Relaxed structures from a DFT study of interstitial Na in Si (Fd-3m)

They can include metastable forms, forms that only their symmetry keeps from distorting, and reference structures, such as a clean host or a free molecule. Many lattices were held, and may come from another functional.

A supercell with the defect (1 Na and 64 Si atoms, charge +1), relaxed in r2SCAN:
65
Lattice="0 0 10.8796 0 -10.8796 0 10.8796 0 0" pbc="T T T"
Si 6.107 -10.21 0.69
Si 3.412 -7.471 0.689
Si 0.69 -4.748 0.69
Si 6.105 -4.745 0.673
Si 3.414 -2.054 0.673
Si 8.831 -2.052 0.689
Si 0.762 -10.282 0.763
Si 8.755 -7.395 0.765
Si 4.76 -8.84 2.043
Si 2.042 -6.119 2.041
Si 4.76 -3.4 2.044
Si 10.2 -3.4 2.043
Si 7.479 -0.682 2.041
Si 10.199 -8.839 2.093
Si 7.421 -6.06 2.1
Si 2.098 -0.737 2.097
Si 3.415 -10.193 3.415
Si 8.83 -10.21 3.413
Si 0.691 -7.47 3.413
Si 6.105 -7.486 3.415
Si 3.4 -4.76 3.399
Si 8.847 -4.745 3.415
Si 0.674 -2.055 3.415
Si 6.121 -2.04 3.399
Si 2.043 -8.84 4.76
Si 7.477 -8.84 4.76
Si 4.76 -6.116 4.76
Si 10.2 -6.117 4.76
Si 2.045 -3.4 4.76
Si 7.476 -3.4 4.76
Si 4.76 -0.684 4.76
Si 10.2 -0.683 4.76
Si 0.69 -10.209 6.108
Si 6.105 -10.194 6.105
Si 3.414 -7.486 6.106
Si 8.831 -7.471 6.108
Si 6.12 -4.76 6.12
Si 0.674 -4.746 6.106
Si 8.847 -2.054 6.106
Si 3.4 -2.04 6.119
Si 10.2 -8.84 7.431
Si 2.097 -6.063 7.423
Si 7.423 -0.737 7.423
Si 4.76 -8.84 7.477
Si 7.479 -6.119 7.478
Si 4.76 -3.4 7.475
Si 10.2 -3.4 7.477
Si 2.042 -0.682 7.478
Si 8.757 -10.281 8.759
Si 3.412 -10.209 8.83
Si 6.107 -7.47 8.829
Si 0.761 -7.398 8.759
Si 3.414 -4.746 8.846
Si 8.83 -4.748 8.83
Si 0.69 -2.052 8.83
Si 6.105 -2.055 8.846
Si 2.09 -8.84 10.2
Si 7.427 -8.839 10.201
Na 10.194 -8.837 10.207
Si 4.76 -6.117 10.199
Si 10.199 -6.068 10.201
Si 2.043 -3.4 10.199
Si 7.477 -3.4 10.199
Si 4.76 -0.683 10.199
Si 10.2 -0.73 10.2

A supercell with the defect (1 Na and 216 Si atoms, charge +1), relaxed in r2SCAN:
217
Lattice="0 0 16.3194 0 -16.3194 0 16.3194 0 0" pbc="T T T"
Si 11.541 -15.65 0.691
Si 6.124 -15.641 0.681
Si 3.419 -12.908 0.691
Si 8.835 -12.918 0.681
Si 0.691 -10.18 0.691
Si 6.124 -10.195 0.682
Si 11.537 -10.177 0.674
Si 3.405 -7.476 0.682
Si 8.834 -7.474 0.68
Si 14.278 -7.475 0.682
Si 0.681 -4.764 0.681
Si 6.125 -4.765 0.68
Si 11.555 -4.763 0.682
Si 3.422 -2.063 0.673
Si 14.268 -2.059 0.691
Si 8.836 -2.045 0.682
Si 0.766 -15.724 0.764
Si 14.194 -12.833 0.765
Si 4.77 -14.28 2.045
Si 10.189 -14.278 2.045
Si 2.042 -11.556 2.043
Si 7.478 -11.557 2.043
Si 4.76 -8.838 2.042
Si 10.187 -8.827 2.046
Si 15.637 -8.828 2.046
Si 2.041 -6.12 2.042
Si 7.479 -6.119 2.043
Si 12.917 -6.118 2.043
Si 4.771 -3.411 2.045
Si 10.198 -3.401 2.042
Si 15.64 -3.41 2.045
Si 7.48 -0.682 2.042
Si 12.916 -0.682 2.043
Si 15.639 -14.279 2.094
Si 12.854 -11.494 2.105
Si 2.104 -0.744 2.104
Si 14.268 -15.65 3.418
Si 3.422 -15.634 3.422
Si 8.836 -15.641 3.405
Si 0.691 -12.908 3.419
Si 6.123 -12.918 3.405
Si 11.537 -12.925 3.422
Si 3.402 -10.197 3.403
Si 8.836 -10.197 3.402
Si 14.285 -10.177 3.423
Si 0.682 -7.476 3.405
Si 6.12 -7.479 3.401
Si 11.557 -7.476 3.402
Si 3.402 -4.763 3.402
Si 8.839 -4.76 3.401
Si 14.277 -4.763 3.405
Si 0.674 -2.062 3.422
Si 6.123 -2.042 3.402
Si 11.557 -2.043 3.402
Si 2.044 -14.28 4.771
Si 7.479 -14.279 4.764
Si 12.914 -14.278 4.771
Si 4.76 -11.558 4.762
Si 10.187 -11.554 4.772
Si 15.637 -11.554 4.771
Si 2.04 -8.838 4.762
Si 7.478 -8.837 4.762
Si 12.913 -8.827 4.773
Si 4.761 -6.121 4.762
Si 10.197 -6.118 4.762
Si 15.639 -6.119 4.764
Si 2.044 -3.411 4.772
Si 7.48 -3.401 4.762
Si 12.918 -3.401 4.762
Si 4.771 -0.684 4.772
Si 10.198 -0.681 4.762
Si 15.64 -0.684 4.77
Si 0.681 -15.641 6.124
Si 6.125 -15.64 6.125
Si 11.555 -15.641 6.123
Si 3.405 -12.918 6.123
Si 8.834 -12.92 6.125
Si 14.278 -12.918 6.124
Si 0.682 -10.195 6.124
Si 6.12 -10.198 6.12
Si 11.557 -10.197 6.124
Si 3.401 -7.48 6.12
Si 8.839 -7.479 6.121
Si 14.279 -7.474 6.125
Si 0.68 -4.765 6.124
Si 6.12 -4.761 6.12
Si 11.558 -4.76 6.12
Si 3.402 -2.042 6.123
Si 8.839 -2.042 6.12
Si 14.277 -2.045 6.123
Si 4.763 -14.279 7.48
Si 10.196 -14.279 7.48
Si 15.639 -14.279 7.48
Si 2.041 -11.557 7.479
Si 7.479 -11.556 7.48
Si 12.917 -11.557 7.481
Si 4.761 -8.838 7.479
Si 10.197 -8.837 7.482
Si 15.639 -8.836 7.48
Si 2.042 -6.119 7.48
Si 7.479 -6.119 7.48
Si 12.916 -6.119 7.48
Si 4.761 -3.401 7.481
Si 10.197 -3.401 7.479
Si 15.639 -3.403 7.48
Si 2.042 -0.682 7.48
Si 7.479 -0.682 7.48
Si 12.917 -0.682 7.479
Si 3.405 -15.642 8.835
Si 8.835 -15.64 8.834
Si 14.278 -15.641 8.835
Si 0.681 -12.918 8.835
Si 6.125 -12.92 8.834
Si 11.555 -12.918 8.836
Si 3.402 -10.198 8.836
Si 8.839 -10.198 8.839
Si 14.277 -10.195 8.836
Si 0.68 -7.475 8.834
Si 6.12 -7.479 8.839
Si 11.558 -7.479 8.839
Si 3.401 -4.761 8.839
Si 8.839 -4.761 8.839
Si 14.28 -4.765 8.834
Si 0.682 -2.045 8.835
Si 6.12 -2.042 8.839
Si 11.557 -2.042 8.836
Si 2.045 -14.278 10.188
Si 7.48 -14.279 10.196
Si 12.914 -14.28 10.189
Si 4.772 -11.554 10.188
Si 10.198 -11.558 10.199
Si 15.64 -11.554 10.189
Si 2.044 -8.827 10.188
Si 7.48 -8.838 10.198
Si 12.918 -8.838 10.199
Si 4.761 -6.118 10.198
Si 10.197 -6.121 10.198
Si 15.639 -6.12 10.196
Si 2.041 -3.401 10.198
Si 7.478 -3.401 10.198
Si 12.914 -3.412 10.188
Si 4.761 -0.681 10.198
Si 10.187 -0.684 10.188
Si 15.638 -0.685 10.188
Si 0.692 -15.652 11.539
Si 11.537 -15.634 11.538
Si 3.423 -12.926 11.536
Si 14.268 -12.908 11.54
Si 0.674 -10.177 11.537
Si 14.286 -2.063 11.537
Si 6.124 -15.642 11.554
Si 8.836 -12.918 11.555
Si 6.123 -10.198 11.557
Si 11.557 -10.197 11.557
Si 3.402 -7.477 11.557
Si 8.839 -7.48 11.558
Si 14.277 -7.476 11.555
Si 0.682 -4.764 11.554
Si 6.121 -4.761 11.558
Si 11.557 -4.763 11.557
Si 3.403 -2.044 11.556
Si 8.837 -2.042 11.557
Si 4.771 -14.278 12.914
Si 10.189 -14.28 12.915
Si 15.641 -14.279 12.861
Si 7.48 -11.557 12.918
Si 12.916 -11.556 12.917
Si 2.106 -11.494 12.854
Si 4.772 -8.827 12.915
Si 10.198 -8.838 12.919
Si 15.64 -8.829 12.915
Si 2.042 -6.119 12.918
Si 7.48 -6.119 12.917
Si 12.917 -6.12 12.918
Si 4.761 -3.401 12.919
Si 10.187 -3.411 12.915
Si 15.638 -3.411 12.915
Si 2.043 -0.683 12.916
Si 7.479 -0.682 12.918
Si 12.856 -0.744 12.856
Si 14.196 -15.724 14.194
Si 0.768 -12.833 14.192
Si 3.42 -15.652 14.267
Si 8.835 -15.641 14.278
Si 6.124 -12.918 14.278
Si 11.541 -12.909 14.268
Si 3.422 -10.177 14.285
Si 8.836 -10.195 14.278
Si 14.268 -10.18 14.268
Si 0.681 -7.475 14.278
Si 6.125 -7.475 14.279
Si 11.555 -7.476 14.278
Si 3.405 -4.764 14.277
Si 8.835 -4.765 14.279
Si 14.278 -4.765 14.278
Si 0.692 -2.06 14.267
Si 11.538 -2.062 14.285
Si 6.124 -2.045 14.277
Si 2.098 -14.279 15.638
Si 7.479 -14.279 15.64
Si 12.865 -14.279 15.64
Na 15.645 -14.277 15.634
Si 4.77 -11.554 15.639
Si 10.188 -11.554 15.641
Si 15.64 -11.503 15.639
Si 2.044 -8.828 15.639
Si 7.479 -8.836 15.64
Si 12.914 -8.828 15.641
Si 4.763 -6.12 15.64
Si 10.196 -6.119 15.64
Si 15.639 -6.119 15.64
Si 2.045 -3.411 15.64
Si 7.48 -3.403 15.64
Si 12.914 -3.41 15.639
Si 4.771 -0.685 15.641
Si 10.189 -0.684 15.639
Si 15.64 -0.736 15.639

A supercell with the defect (1 Na and 64 Si atoms, charge +1), relaxed in HSE06 with r2SCAN's correction to the forces for the k-mesh:
65
Lattice="0 0 10.8634 0 -10.8634 0 10.8634 0 0" pbc="T T T"
Si 6.099 -10.195 0.687
Si 3.408 -7.459 0.687
Si 0.69 -4.741 0.687
Si 6.097 -4.738 0.671
Si 3.41 -2.052 0.671
Si 8.817 -2.049 0.687
Si 0.762 -10.267 0.76
Si 8.744 -7.386 0.761
Si 4.751 -8.825 2.04
Si 2.037 -6.108 2.039
Si 4.751 -3.393 2.041
Si 10.183 -3.393 2.04
Si 7.466 -0.679 2.039
Si 10.183 -8.824 2.089
Si 7.408 -6.05 2.097
Si 2.094 -0.736 2.096
Si 3.41 -10.178 3.408
Si 8.817 -10.195 3.406
Si 0.69 -7.459 3.406
Si 6.097 -7.476 3.408
Si 3.396 -4.753 3.393
Si 8.834 -4.738 3.408
Si 0.673 -2.052 3.408
Si 6.112 -2.037 3.393
Si 2.038 -8.825 4.754
Si 7.465 -8.825 4.754
Si 4.751 -6.105 4.754
Si 10.183 -6.107 4.754
Si 2.04 -3.394 4.753
Si 7.463 -3.393 4.753
Si 4.752 -0.682 4.753
Si 10.183 -0.68 4.754
Si 0.689 -10.195 6.098
Si 6.097 -10.178 6.095
Si 3.41 -7.476 6.095
Si 8.818 -7.46 6.098
Si 6.112 -4.753 6.109
Si 0.673 -4.739 6.095
Si 8.834 -2.052 6.095
Si 3.395 -2.037 6.109
Si 10.183 -8.825 7.42
Si 2.093 -6.052 7.412
Si 7.409 -0.735 7.412
Si 4.751 -8.825 7.467
Si 7.466 -6.108 7.467
Si 4.751 -3.393 7.465
Si 10.183 -3.393 7.467
Si 2.037 -0.679 7.468
Si 8.746 -10.266 8.744
Si 0.761 -7.388 8.744
Si 3.407 -10.195 8.815
Si 6.099 -7.459 8.815
Si 3.41 -4.739 8.832
Si 8.817 -4.741 8.815
Si 6.097 -2.052 8.832
Si 0.69 -2.049 8.815
Si 2.085 -8.825 10.185
Si 7.416 -8.824 10.186
Na 10.181 -8.825 10.19
Si 4.751 -6.107 10.185
Si 10.182 -6.058 10.186
Si 2.038 -3.393 10.185
Si 7.465 -3.393 10.185
Si 4.751 -0.68 10.185
Si 10.183 -0.728 10.185

A supercell with the defect (1 Na and 64 Si atoms, charge +1), relaxed in PBEsol with r2SCAN's correction to the forces for the k-mesh:
65
Lattice="0 0 10.8716 0 -10.8716 0 10.8716 0 0" pbc="T T T"
Si 6.104 -10.202 0.688
Si 3.409 -7.465 0.687
Si 0.69 -4.745 0.688
Si 6.1 -4.741 0.669
Si 3.414 -2.054 0.669
Si 8.824 -2.05 0.687
Si 0.766 -10.279 0.765
Si 8.745 -7.386 0.767
Si 4.755 -8.832 2.04
Si 2.039 -6.113 2.04
Si 4.755 -3.396 2.043
Si 10.191 -3.396 2.04
Si 7.472 -0.679 2.04
Si 10.19 -8.831 2.089
Si 7.408 -6.048 2.104
Si 2.101 -0.741 2.102
Si 3.414 -10.184 3.412
Si 8.824 -10.203 3.408
Si 0.69 -7.465 3.408
Si 6.1 -7.483 3.412
Si 3.398 -4.757 3.395
Si 8.843 -4.74 3.412
Si 0.672 -2.054 3.412
Si 6.116 -2.038 3.395
Si 2.038 -8.832 4.757
Si 7.472 -8.832 4.757
Si 4.755 -6.109 4.757
Si 10.191 -6.113 4.757
Si 2.042 -3.396 4.757
Si 7.468 -3.395 4.757
Si 4.755 -0.683 4.757
Si 10.191 -0.679 4.757
Si 0.69 -10.202 6.103
Si 6.1 -10.184 6.099
Si 3.413 -7.484 6.099
Si 8.824 -7.465 6.103
Si 6.116 -4.757 6.114
Si 0.672 -4.741 6.099
Si 8.843 -2.054 6.098
Si 3.398 -2.039 6.114
Si 10.191 -8.832 7.427
Si 2.1 -6.052 7.413
Si 7.411 -0.741 7.412
Si 4.755 -8.832 7.473
Si 7.472 -6.113 7.473
Si 4.755 -3.396 7.47
Si 10.191 -3.396 7.474
Si 2.039 -0.68 7.473
Si 8.748 -10.278 8.747
Si 0.765 -7.389 8.747
Si 3.409 -10.202 8.822
Si 6.104 -7.465 8.822
Si 3.413 -4.741 8.84
Si 8.824 -4.745 8.822
Si 6.1 -2.054 8.84
Si 0.69 -2.05 8.822
Si 2.085 -8.832 10.193
Si 7.423 -8.831 10.193
Na 10.188 -8.831 10.199
Si 4.755 -6.113 10.192
Si 10.19 -6.065 10.194
Si 2.038 -3.396 10.192
Si 7.472 -3.396 10.192
Si 4.755 -0.679 10.192
Si 10.191 -0.727 10.193
